TaTi2SiC4 (P3m1)

TaTi2SiC4 was built from WTi2SiC4 (P3m1; itself made from SiC by substitution) by replacing W by Ta.

r2SCAN: meta-GGA DFT (VASP), gave the structure
HSE06: hybrid DFT (VASP), at the r2SCAN geometry
PBEsol: plane-wave DFT (GPAW), relaxed for itself
RPA@r2SCAN: random-phase approximation (VASP), at the r2SCAN geometry

Computing times, on virtual CPUs of a shared Intel Xeon server
Method | k-points | One run
r2SCAN (VASP) | 13×13×3 | not given
r2SCAN (GPAW) | 13×13×3 | 98 s on 8 CPUs
PBEsol (GPAW) | 13×13×3 | 2.5 min on 2 CPUs
MS1 (VASP) | 13×13×3 | not given
SCAN (VASP) | 13×13×3 | not given
HSE06 (VASP) | 14×14×4 | not given
RPA@r2SCAN (VASP) | n/a | not given
One run is the wall time to compute the 8-atom cell from scratch, at fixed geometry with those k-points, plus any analysis of its bands, orbitals and charges, which differs between methods. HSE06 (VASP) takes its exact exchange from every second k-point along each axis. The RPA's time for a cell covers about twenty starts of its program, on the primitive cell and several k-meshes, which count as one run.

The formation energy's elemental references include diamond-cubic C. The RPA's numerical error is about 5 meV per atom in a crystal with a clear gap and 15 in one without, or at times three times that, so it doesn't resolve smaller differences. HSE06 tends to make a metal's bands too wide and its moments too large, so a GGA is often nearer to measurement. The density of states is a broadened average over interpolated bands, and can be 20% or more from the value at the Fermi level itself.

The crystal is trigonal (P3m1). Its primitive cell in fractional coordinates:
a, b, c = 3.311, 3.311, 10.688 Å; α, β, γ = 90°, 90°, 120°
C 0 0 0.7578
C 0.6667 0.3333 0.2492
C 0.3333 0.6667 0.5034
C 0.3333 0.6667 0.983
Si 0 0 0.9317
Ti 0.6667 0.3333 0.4448
Ti 0.3333 0.6667 0.6971
Ta 0.3333 0.6667 0.185

Method | Formation energy (eV/atom) | Volume per atom (Å³) | Density of states at E_F (states/eV per atom)
r2SCAN | −0.246 | 12.68 | 0.33
HSE06 | n/a | n/a | 0.24
PBEsol | −0.061 | 12.49 | 0.35
RPA@r2SCAN | −0.096 | n/a | n/a

It has no band gap in r2SCAN, and the states at the Fermi level are mainly Ti d and Ta d. It has none in HSE06 either.

At 0 K, the machine-learned potential PET-OMat-S finds no imaginary vibration in a supercell of 32 atoms.